Relaxed structures: IrRhCoCu

In IrRhCoCu, one Co atom in 9 was replaced by Mn, Ni or Pt. All runs used one cell of 36 atoms, in which the atoms and the lattice relaxed.

Mn substituting for Co in IrRhCoCu (P3m1), 1 in 9, spin-polarized, relaxed in PBEsol:
{"group": "R3m", "cell": {"a": 7.939, "c": 25.046}, "sites": [["Co", "3a", 0, 0, 0.5281], ["Co", "3a", 0, 0, 0.8615], ["Co", "18c", 0.0019, 0.3312, 0.5282], ["Cu", "3a", 0, 0, 0.0281], ["Cu", "3a", 0, 0, 0.36], ["Cu", "3a", 0, 0, 0.6939], ["Cu", "18c", 0.0004, 0.3341, 0.694], ["Ir", "9b", 0.2214, 0.1107, 0.4466], ["Ir", "9b", 0.222, 0.4441, 0.7816], ["Ir", "9b", 0.2221, 0.1111, 0.78], ["Mn", "3a", 0, 0, 0.1945], ["Rh", "9b", 0.2218, 0.1109, 0.6088], ["Rh", "9b", 0.2219, 0.111, 0.9422], ["Rh", "9b", 0.2222, 0.1111, 0.2745]]}

Ni substituting for Co in IrRhCoCu (P3m1), 1 in 9, spin-polarized, relaxed in PBEsol:
{"group": "R3m", "cell": {"a": 7.933, "c": 25.102}, "sites": [["Co", "3a", 0, 0, 0.4718], ["Co", "3a", 0, 0, 0.8051], ["Co", "18c", 0.0005, 0.332, 0.4718], ["Cu", "3a", 0, 0, 0.3061], ["Cu", "3a", 0, 0, 0.6395], ["Cu", "3a", 0, 0, 0.9725], ["Cu", "18c", 0.0001, 0.3332, 0.9727], ["Ir", "9b", 0.111, 0.5555, 0.2199], ["Ir", "9b", 0.1111, 0.2221, 0.22], ["Ir", "9b", 0.1111, 0.2222, 0.8861], ["Ni", "3a", 0, 0, 0.1386], ["Rh", "9b", 0.1111, 0.5555, 0.0579], ["Rh", "9b", 0.1111, 0.2221, 0.7249], ["Rh", "9b", 0.1111, 0.5556, 0.7244]]}

Pt substituting for Co in IrRhCoCu (P3m1), 1 in 9, spin-polarized, relaxed in PBEsol:
{"group": "R3m", "cell": {"a": 7.952, "c": 25.223}, "sites": [["Co", "3a", 0, 0, 0.5282], ["Co", "3a", 0, 0, 0.8615], ["Co", "18c", 0.0051, 0.3352, 0.5281], ["Cu", "3a", 0, 0, 0.0269], ["Cu", "3a", 0, 0, 0.3613], ["Cu", "3a", 0, 0, 0.6936], ["Cu", "18c", 0.0011, 0.3339, 0.3607], ["Ir", "9b", 0.2204, 0.4408, 0.7783], ["Ir", "9b", 0.2216, 0.1108, 0.4474], ["Ir", "9b", 0.222, 0.4439, 0.4465], ["Pt", "3a", 0, 0, 0.1952], ["Rh", "9b", 0.22, 0.4399, 0.944], ["Rh", "9b", 0.2216, 0.1108, 0.6083], ["Rh", "9b", 0.2219, 0.4437, 0.609]]}
